Monoclinic Sr2Ni2Cd from first principles

The starting structure is that of Sr2Pt2In (C2/c), with Pt replaced by Ni, and In replaced by Cd.

Method
VASP relaxed the atoms and the lattice in PBE, with PBE PAW potentials (Ni_pv, Sr_sv, Cd), a 520 eV cutoff, Gaussian smearing of 0.1 eV and 5×5×3 k-points along the computed cell's own vectors. The spins are collinear and spin–orbit coupling is left out, so no moment has an orbital part. An atom's moment is the part within a sphere round it, so the atoms' moments needn't add up to the cell's.

Computing times, on virtual CPUs of a shared server
Method | k-points | Work | Runs | Total CPU time
PBE (VASP) | 5×5×3 | 1 cell of 10 atoms, relaxed | 6 | 10 h
A total includes any relaxation, mostly from another method's geometry, and further runs for band edges, spin states, other properties or references, whose cells and meshes can differ.

The PBE formation energy is against the pure elements, each relaxed by the same method, and has no fitted corrections. In a test on known compounds, such values lay typically 0.05 eV per atom from measured enthalpies, and over 0.18 in one case of ten. It doesn't show whether the crystal is stable against other compounds.

Results
Property | Method and value
Net spin moment of the 10-atom cell | PBE gives 0.00 μB
Formation energy | PBE gives −0.114 eV/atom
Volume | PBE gives 23.90 Å³ per atom

In PBE the state given has no atom with a moment of 0.1 μB or more, and no gap or one of under 0.1 eV. Its spins started with sizes of 1.5 μB on Ni. The crystal was first relaxed from a start with parallel spins, and two other patterns of signs were then tried at that geometry. Both ended with much the same moments as the first. An order that wasn't tried may lie lower. The relaxation kept the symmetry of the atoms and their starting spins. Any distortions of under 0.02 Å were then averaged out.

Structure
The crystal is monoclinic (C2/c). Its 10-atom cell in extended XYZ format, in Å:
10
Lattice="5.0799 -2.9695 0.0063 5.0799 2.9695 0.0063 -1.8772 0 7.9207" pbc="T T T"
Ni 1.699 2.063 7.877
Ni 5.645 2.063 4.017
Ni 6.584 -2.063 0.057
Ni 2.637 -2.063 3.916
Sr 2.92 0.843 2.811
Sr 6.301 0.843 1.162
Sr 5.363 -0.843 5.122
Sr 1.981 -0.843 6.772
Cd 4.611 -2.265 1.986
Cd 3.672 2.265 5.947

Spin moments in μB, in the same order of atoms:
PBE: 0.00 0.00 0.00 0.00 0.00 0.00 0.00 0.00 0.00 0.00